Monoclinic LuScFe4O8 from first principles

The starting structure is that of LuFe2O4 (R-3m), with half of the Lu replaced by Sc in one ordered arrangement.

Structure relaxed by PBEsol in a DFT program. Also run on that structure: r2SCAN. Relaxed separately: the machine-learned potential PET-OMat-S.

Computing times, on virtual CPUs of a shared Intel Xeon (Granite Rapids) server
Method | k-points | One run
PBEsol | 9×5×9 | 1.8 min on 12 CPUs
r2SCAN | 9×5×9 | 2.3 min on 8 CPUs
HSEsol | 5×3×5 | 6.4 min on 12 CPUs
PET-OMat-S | n/a | under 1 s on 1 CPU
One run is the wall time to compute the 14-atom cell from scratch, at fixed geometry with those k-points, plus any analysis of its bands, orbitals and charges, which differs between methods.

The density of states is a broadened average over interpolated bands, and can be 20% or more from the value at the Fermi level itself. Bulk LuScFe4O8 was computed with parallel spins. At its relaxed geometry under PBEsol, the lower of two antiparallel starts ends about 125 meV per magnetic atom lower, so the moment, gap and stability given are not the ground state's.

data_LuScFe4O8
_symmetry_space_group_name_H-M 'C2/m'
_symmetry_Int_Tables_number 12
_cell_length_a 16.619
_cell_length_b 3.38
_cell_length_c 5.844
_cell_angle_alpha 90
_cell_angle_beta 96.8
_cell_angle_gamma 90
loop_
_atom_site_label
_atom_site_fract_x
_atom_site_fract_y
_atom_site_fract_z
O1 0.44 0 0.1585
O2 0.0602 0 0.3645
O3 0.1874 0 0.0621
O4 0.3089 0 0.4362
Sc1 0 0.5 0.5
Fe1 0.3205 0 0.1081
Fe2 0.1782 0 0.3945
Lu1 0 0 0

Property | Method and value
Formation energy (eV/atom) | PBEsol gives −1.966
Spin moment per atom (μB) | PBEsol gives 1.29, r2SCAN gives 1.29
Volume per atom (Å³) | PBEsol gives 11.64, PET-OMat-S gives 12.36
Bulk modulus (GPa) | PET-OMat-S gives 142
Density of states within 0.4 eV of E_F (states/eV per atom) | PBEsol gives 0.51, r2SCAN gives 0.33

It has no band gap in PBEsol, and the states at the Fermi level are mainly Fe d.

At 0 K, PET-OMat-S finds no imaginary vibration in a supercell of 28 atoms.